Relaxed structures: GaAlO3

Films of GaAlO3 were cut with (0001) or (10-11) faces. Each has the bulk's composition, and bare surfaces. Indices refer to the conventional cell of the ordered crystal (R-3). On the hexagonal axes of the simpler crystal in which Al and Ga aren't told apart, (0001) is of the type {0001}. The in-plane lattice was held at the bulk's, and all atoms relaxed.

The (10-11) surface of GaAlO3 (R-3), 8.1 Å film, relaxed in PBEsol (VASP):
20
Lattice="5.2433 0.0003 0 -2.2772 4.3234 0 0 0 20.6077" pbc="T T F"
O 3.048 0.418 6.358
Ga 1.981 3.688 7.124
O -1.476 3.255 7.223
Al 1.701 0.502 7.453
O 1.075 2.157 7.773
O 4.603 0.55 8.68
Al -0.616 2.364 8.748
O -0.127 4.183 9.122
Ga 1.77 3.72 10.01
O 3.147 2.445 10.062
O 0.507 2.241 10.546
Ga 1.885 0.967 10.598
O 3.782 0.503 11.486
Al -0.973 2.322 11.86
O -0.948 4.136 11.928
O 2.579 2.529 12.834
Al 1.953 4.184 13.154
O -0.112 1.431 13.385
Ga 1.673 0.998 13.484
O 0.606 4.268 14.25
